Magnetic moments of Zr2Mn12GaSn11 (P-6m2)

The starting structure is Materials Project mp-1216500.

VASP relaxed the atoms and the lattice in PBE, with PBE PAW potentials (Mn_pv, Ga_d, Zr_sv, Sn_d), a 520 eV cutoff, Gaussian smearing of 0.1 eV and 2×6×6 k-points along the computed cell's own vectors. The spins are collinear and spin–orbit coupling is left out, so no moment has an orbital part. An atom's moment is the part within a sphere round it, so the atoms' moments needn't add up to the cell's. In a test, such moments on V to Ni lay typically 0.2 to 0.4 μB from measured ordered moments. In a test, a search of spin orders like the one below ended with antiparallel spins for three in four known antiferromagnets, and with parallel ones for seven in eight ferromagnets.

Computing times, on virtual CPUs of a shared server
Method | k-points | Work | Runs | Total CPU time
PBE (VASP) | 2×6×6 | 1 cell of 26 atoms, relaxed | 4 | 10 h
A total includes any relaxation, mostly from another method's geometry, and further runs for band edges, spin states, other properties or references, whose cells and meshes can differ.

The PBE formation energy is against the pure elements, each relaxed by the same method, and has no fitted corrections. In a test on known compounds, such values lay typically 0.05 eV per atom from measured enthalpies, and over 0.18 in one case of ten. It doesn't show whether the crystal is stable against other compounds.

The crystal is hexagonal, P-6m2 (No. 187), with a = 5.371 Å, c = 17.844 Å. These and the sites are of the conventional cell, and the computed one has 26 atoms.

Element | Site | Position | Spin moment in PBE (μB)
Mn | 6n | 0.1704, 0.3408, 0.1201 | 2.32
Mn | 6n | 0.1664, 0.3328, 0.3753 | 2.36
Ga | 1c | 1/3, 2/3, 0 | −0.11
Zr | 1e | 2/3, 1/3, 0 | −0.41
Zr | 1f | 2/3, 1/3, 1/2 | −0.29
Sn | 2i | 2/3, 1/3, 0.1629 | −0.12
Sn | 2i | 2/3, 1/3, 0.3356 | −0.12
Sn | 2h | 1/3, 2/3, 0.2484 | −0.13
Sn | 2g | 0, 0, 0.2471 | −0.13
Sn | 1d | 1/3, 2/3, 1/2 | −0.11
Sn | 1a | 0, 0, 0 | −0.11
Sn | 1b | 0, 0, 1/2 | −0.11

Property | Method and value
Net spin moment of the 26-atom cell | PBE gives 25.78 μB
Formation energy | PBE gives −0.101 eV/atom
Volume | PBE gives 17.14 Å³ per atom

In PBE the state given has antiparallel spins that don't cancel, and no gap or one of under 0.1 eV. Its spins started with sizes of 4 μB on Mn. The crystal was first relaxed from a start with parallel spins, and two other patterns of signs were then tried at that geometry. The first state is the one given. The nearest other had antiparallel spins that don't cancel, with a net moment of 0.43 μB for this cell, and lay 43 meV per atom of Mn above it. An order that wasn't tried may lie lower. The relaxation kept the symmetry of the atoms and their starting spins. Any distortions of under 0.02 Å were then averaged out. The crystal started in the space group Amm2 and ended in P-6m2.